Relaxed structures: BaCu2GeS3Se

One point defect at a time was put into BaCu2GeS3Se: S vacancy (site 3 of 3); Se vacancy. The perfect cell has 32 atoms. Its lattice was held, and the atoms relaxed.

BaCu2GeS3Se (P1), relaxed in PBEsol:
32
Lattice="-7.3046 -2.9854 -5.3285 -1.1363 7.9708 -5.3278 2.0404 -8.2988 -5.1678" pbc="T T T"
S -4.775 -2.389 -13.209
Cu -5.643 -4.302 -12.518
S -5.273 -6.084 -11.168
S -2.189 -0.606 -11.168
Ba -5.343 -0.539 -10.616
Se -3.838 -3.289 -9.554
Se -6.969 2.107 -9.635
Cu -5.672 3.988 -9.065
Cu -5.625 -6.886 -8.985
Cu -2.541 -1.408 -8.985
S -3.685 0.514 -7.961
S -0.554 -4.882 -7.881
S -6.795 -1.204 -7.804
Ge -7.694 0.861 -7.764
S -3.711 4.274 -7.804
Ge -4.61 6.339 -7.764
S -3.665 -6.6 -7.724
Ge -4.564 -4.535 -7.684
S -0.581 -1.122 -7.724
Ge -1.48 0.943 -7.684
Cu -4.553 -1.399 -7.27
Cu -1.469 4.079 -7.269
Cu -1.423 -6.795 -7.189
S -4.183 -3.181 -5.92
S -1.099 2.297 -5.92
Ba -4.253 2.364 -5.368
Ba -1.168 7.842 -5.368
Ba -1.122 -3.031 -5.288
Se -2.748 -0.386 -4.306
Se 0.382 -5.782 -4.226
Cu -1.451 1.495 -3.737
S 0.536 -1.979 -2.633

A neutral S vacancy (site 3 of 3) in BaCu2GeS3Se (P1), 32-atom cell, relaxed in r2SCAN:
31
Lattice="-7.3437 -3.0453 -5.3365 -1.1011 8.0522 -5.3484 2.114 -8.4275 -5.2826" pbc="T T T"
S -4.819 -2.406 -13.223
Ge -2.63 -2.05 -13.132
Cu -5.404 -4.569 -12.894
S -2.134 -0.701 -11.396
S -5.309 -6.331 -11.339
Ba -2.326 -5.889 -10.744
Ba -5.307 -0.41 -10.638
Se -3.966 -3.292 -9.665
Se -7.149 2.122 -9.534
Cu -5.407 -7.252 -9.191
Cu -2.247 -1.771 -9.209
Cu -5.383 3.629 -9.23
S -0.468 -4.982 -8.001
S -0.541 -1.116 -7.882
S -3.717 0.497 -7.917
S -3.695 4.39 -7.905
S -3.72 -6.598 -7.802
Ge -4.661 -4.55 -7.805
Ge -1.512 0.913 -7.785
Ge -7.575 0.44 -7.719
Cu -1.273 4.199 -7.251
Cu -1.412 -6.837 -7.216
Cu -3.781 -1.195 -6.494
S -4.201 -3.308 -5.973
S -1.078 2.284 -6.035
Ba -1.013 -3.071 -5.392
Se -2.818 -0.43 -4.371
Se 0.311 -5.86 -4.278
Cu -1.863 1.685 -3.959
S 0.477 -1.861 -2.636
Ba -0.013 -0.015 -0.03

A neutral S vacancy (site 3 of 3) in BaCu2GeS3Se (P1), 32-atom cell, relaxed in PBEsol:
31
Lattice="-7.3046 -2.9854 -5.3285 -1.1363 7.9708 -5.3278 2.0404 -8.2988 -5.1678" pbc="T T T"
S -4.878 -2.355 -13.128
Ge -2.685 -1.985 -12.966
Cu -5.557 -4.473 -12.786
S -5.341 -6.176 -11.235
S -2.2 -0.588 -11.247
Ba -2.385 -5.871 -10.598
Ba -5.339 -0.402 -10.59
Se -3.921 -3.22 -9.613
Se -7.134 2.099 -9.521
Cu -5.448 3.678 -9.176
Cu -5.62 -6.853 -9.039
Cu -2.501 -1.438 -9.023
S -0.601 -4.844 -7.887
S -3.686 0.429 -7.919
S -0.574 -1.134 -7.781
S -3.721 4.287 -7.84
S -3.738 -6.538 -7.725
Ge -4.615 -4.459 -7.745
Ge -7.587 0.432 -7.704
Ge -1.475 0.93 -7.708
Cu -1.455 4.124 -7.294
Cu -1.506 -6.724 -7.144
Cu -3.706 -1.139 -6.389
S -1.104 2.326 -5.959
S -4.216 -3.212 -5.887
Ba -1.157 7.851 -5.362
Ba -1.068 -3.076 -5.345
Se -2.701 -0.409 -4.325
Se 0.376 -5.768 -4.228
Cu -1.815 1.722 -3.9
S 0.479 -1.904 -2.659

A neutral Se vacancy in BaCu2GeS3Se (P1), 32-atom cell, relaxed in r2SCAN:
31
Lattice="-7.3437 -3.0453 -5.3365 -1.1011 8.0522 -5.3484 2.114 -8.4275 -5.2826" pbc="T T T"
S -4.686 -2.53 -13.37
Cu -4.842 -4.155 -11.852
S -2.114 -0.785 -11.464
S -5.336 -6.264 -11.281
Ba -5.273 -0.527 -10.802
Ba 0.975 -0.521 -10.569
Se -3.984 -3.356 -9.708
Se -6.971 2.078 -9.69
Cu -2.225 -1.806 -9.423
Cu -5.517 -7.31 -9.178
Cu -5.698 3.878 -8.837
S -0.477 -5.062 -7.995
S -3.769 -6.639 -7.916
S -0.706 -1.205 -7.884
S -3.865 0.546 -7.909
Ge -4.755 -4.65 -7.841
S -6.854 -1.176 -7.785
Ge -1.663 0.785 -7.838
Ge -7.739 0.908 -7.83
S -3.723 4.404 -7.829
Cu -1.484 4.08 -7.345
Cu -4.582 -1.43 -7.25
Cu -0.595 -6.723 -6.546
S -4.253 -3.323 -6.094
S -1.091 2.146 -6.115
Ba -4.27 2.455 -5.39
Ba -1.21 -3.049 -5.321
Se 0.206 -5.906 -4.315
Cu -1.252 1.799 -3.932
Ge -3.44 -1.45 -2.917
S 0.384 -1.961 -2.64

A neutral Se vacancy in BaCu2GeS3Se (P1), 32-atom cell, relaxed in PBEsol:
31
Lattice="-7.3046 -2.9854 -5.3285 -1.1363 7.9708 -5.3278 2.0404 -8.2988 -5.1678" pbc="T T T"
S -4.765 -2.423 -13.27
Cu -4.839 -4.03 -11.768
S -2.202 -0.701 -11.305
S -5.37 -6.087 -11.148
Ba -5.326 -0.521 -10.718
Ba 0.85 -0.509 -10.443
Se -6.933 2.093 -9.684
Se -4.004 -3.276 -9.605
Cu -2.347 -1.66 -9.261
Cu -5.671 -6.954 -9.001
Cu -5.674 3.987 -9.02
S -0.583 -4.942 -7.87
S -3.908 0.553 -7.893
S -3.742 -6.597 -7.827
S -6.863 -1.183 -7.762
S -0.734 -1.214 -7.785
Ge -1.697 0.782 -7.769
Ge -7.709 0.938 -7.81
S -3.779 4.344 -7.782
Ge -4.715 -4.603 -7.731
Cu -4.613 -1.437 -7.303
Cu -1.589 3.968 -7.326
Cu -0.613 -6.579 -6.412
S -4.242 -3.223 -5.991
S -1.145 2.136 -6.026
Ba -4.271 2.415 -5.378
Ba -1.235 -3.021 -5.245
Se 0.245 -5.806 -4.239
Cu -1.337 1.787 -3.853
Ge -3.394 -1.4 -2.904
S 0.372 -2.018 -2.596
